Relaxed structures: MgCdZnTe3

In MgCdZnTe3, a fraction x of the Cd atoms was replaced by Hg. Every composition used one cell of 12 atoms with 2 of these sites, and the atoms and the lattice relaxed.

MgCdZnTe3 (P2), relaxed in HSE06 (our DFT code):
{"group": "P2", "cell": {"a": 4.385, "b": 10.208, "c": 4.396, "beta": 117.6}, "sites": [["Cd", "1c", 0.5, 0.3406, 0], ["Mg", "1b", 0, 0.9916, 0.5], ["Te", "1b", 0, 0.5122, 0.5], ["Te", "1c", 0.5, 0.8248, 0], ["Te", "1d", 0.5, 0.1628, 0.5], ["Zn", "1d", 0.5, 0.668, 0.5]]}

MgCdZnTe3 (P2), relaxed in PBEsol (our DFT code):
{"group": "P2", "cell": {"a": 4.34, "b": 10.089, "c": 4.345, "beta": 117.13}, "sites": [["Cd", "1b", 0, 0.6574, 0.5], ["Mg", "1c", 0.5, 0.0093, 0], ["Te", "1b", 0, 0.1771, 0.5], ["Te", "1c", 0.5, 0.4873, 0], ["Te", "1d", 0.5, 0.8358, 0.5], ["Zn", "1d", 0.5, 0.333, 0.5]]}

MgCdZnTe3 (P2), relaxed in r2SCAN (our DFT code):
{"group": "P2", "cell": {"a": 4.374, "b": 10.23, "c": 4.388, "beta": 117.33}, "sites": [["Cd", "1c", 0.5, 0.3414, 0], ["Mg", "1b", 0, 0.991, 0.5], ["Te", "1b", 0, 0.5129, 0.5], ["Te", "1c", 0.5, 0.824, 0], ["Te", "1d", 0.5, 0.1629, 0.5], ["Zn", "1d", 0.5, 0.6678, 0.5]]}

MgCdZnTe3 (P2), relaxed in AM05 (VASP):
{"group": "P2", "cell": {"a": 4.357, "b": 10.112, "c": 4.362, "beta": 117.17}, "sites": [["Cd", "1b", 0, 0.6576, 0.5], ["Mg", "1c", 0.5, 0.0094, 0], ["Te", "1b", 0, 0.177, 0.5], ["Te", "1c", 0.5, 0.4871, 0], ["Te", "1d", 0.5, 0.8361, 0.5], ["Zn", "1d", 0.5, 0.3329, 0.5]]}

MgCdZnTe3 (P2), relaxed in LDA (CP2K):
{"group": "P2", "cell": {"a": 4.328, "b": 10.038, "c": 4.337, "beta": 117.32}, "sites": [["Cd", "1b", 0, 0.6571, 0.5], ["Mg", "1c", 0.5, 0.0082, 0], ["Te", "1b", 0, 0.1784, 0.5], ["Te", "1c", 0.5, 0.4872, 0], ["Te", "1d", 0.5, 0.8354, 0.5], ["Zn", "1d", 0.5, 0.3337, 0.5]]}

Mg2CdHgZn2Te6 (P2), relaxed in PBEsol (our DFT code):
{"group": "P2", "cell": {"a": 4.535, "b": 10.068, "c": 7.431, "beta": 90.14}, "sites": [["Cd", "1c", 0.5, 0.3434, 0], ["Hg", "1b", 0, 0.3423, 0.5], ["Mg", "1a", 0, 0.9916, 0], ["Mg", "1d", 0.5, 0.9899, 0.5], ["Te", "1a", 0, 0.5129, 0], ["Te", "1b", 0, 0.8219, 0.5], ["Te", "1c", 0.5, 0.8236, 0], ["Te", "1d", 0.5, 0.5136, 0.5], ["Te", "2e", 0.2548, 0.1635, 0.7506], ["Zn", "2e", 0.2495, 0.6669, 0.7511]]}

Mg2CdHgZn2Te6 (P2), relaxed in r2SCAN (our DFT code):
{"group": "P2", "cell": {"a": 4.563, "b": 10.213, "c": 7.501, "beta": 90.18}, "sites": [["Cd", "1a", 0, 0.6578, 0], ["Hg", "1d", 0.5, 0.6588, 0.5], ["Mg", "1b", 0, 0.0096, 0.5], ["Mg", "1c", 0.5, 0.0083, 0], ["Te", "1a", 0, 0.1754, 0], ["Te", "1b", 0, 0.4862, 0.5], ["Te", "1c", 0.5, 0.4869, 0], ["Te", "1d", 0.5, 0.1768, 0.5], ["Te", "2e", 0.2453, 0.8378, 0.7507], ["Zn", "2e", 0.251, 0.3323, 0.7511]]}

Mg2CdHgZn2Te6 (P2), relaxed in AM05 (VASP):
{"group": "P2", "cell": {"a": 4.551, "b": 10.092, "c": 7.465, "beta": 90.15}, "sites": [["Cd", "1c", 0.5, 0.3431, 0], ["Hg", "1b", 0, 0.3422, 0.5], ["Mg", "1a", 0, 0.9915, 0], ["Mg", "1d", 0.5, 0.99, 0.5], ["Te", "1a", 0, 0.5132, 0], ["Te", "1b", 0, 0.8221, 0.5], ["Te", "1c", 0.5, 0.8238, 0], ["Te", "1d", 0.5, 0.5138, 0.5], ["Te", "2e", 0.2544, 0.1632, 0.7506], ["Zn", "2e", 0.2495, 0.667, 0.751]]}

MgHgZnTe3 (P2), relaxed in HSE06 (our DFT code):
{"group": "P2", "cell": {"a": 4.41, "b": 10.153, "c": 4.411, "beta": 117.82}, "sites": [["Hg", "1c", 0.5, 0.341, 0], ["Mg", "1b", 0, 0.9921, 0.5], ["Te", "1b", 0, 0.5127, 0.5], ["Te", "1c", 0.5, 0.8246, 0], ["Te", "1d", 0.5, 0.1623, 0.5], ["Zn", "1d", 0.5, 0.6674, 0.5]]}

MgHgZnTe3 (P2), relaxed in PBEsol (our DFT code):
{"group": "P2", "cell": {"a": 4.359, "b": 10.042, "c": 4.373, "beta": 117.31}, "sites": [["Hg", "1b", 0, 0.6568, 0.5], ["Mg", "1c", 0.5, 0.0092, 0], ["Te", "1b", 0, 0.1774, 0.5], ["Te", "1c", 0.5, 0.4862, 0], ["Te", "1d", 0.5, 0.8371, 0.5], ["Zn", "1d", 0.5, 0.3333, 0.5]]}

MgHgZnTe3 (P2), relaxed in r2SCAN (our DFT code):
{"group": "P2", "cell": {"a": 4.395, "b": 10.19, "c": 4.405, "beta": 117.44}, "sites": [["Hg", "1c", 0.5, 0.342, 0], ["Mg", "1b", 0, 0.9911, 0.5], ["Te", "1b", 0, 0.514, 0.5], ["Te", "1c", 0.5, 0.8238, 0], ["Te", "1d", 0.5, 0.1616, 0.5], ["Zn", "1d", 0.5, 0.6675, 0.5]]}

MgHgZnTe3 (P2), relaxed in AM05 (VASP):
{"group": "P2", "cell": {"a": 4.378, "b": 10.067, "c": 4.393, "beta": 117.38}, "sites": [["Hg", "1b", 0, 0.657, 0.5], ["Mg", "1c", 0.5, 0.0091, 0], ["Te", "1b", 0, 0.1772, 0.5], ["Te", "1c", 0.5, 0.486, 0], ["Te", "1d", 0.5, 0.8375, 0.5], ["Zn", "1d", 0.5, 0.3332, 0.5]]}

MgHgZnTe3 (P2), relaxed in LDA (CP2K):
{"group": "P2", "cell": {"a": 4.344, "b": 9.997, "c": 4.359, "beta": 117.39}, "sites": [["Hg", "1b", 0, 0.6563, 0.5], ["Mg", "1c", 0.5, 0.0082, 0], ["Te", "1b", 0, 0.1786, 0.5], ["Te", "1c", 0.5, 0.4863, 0], ["Te", "1d", 0.5, 0.8365, 0.5], ["Zn", "1d", 0.5, 0.3341, 0.5]]}
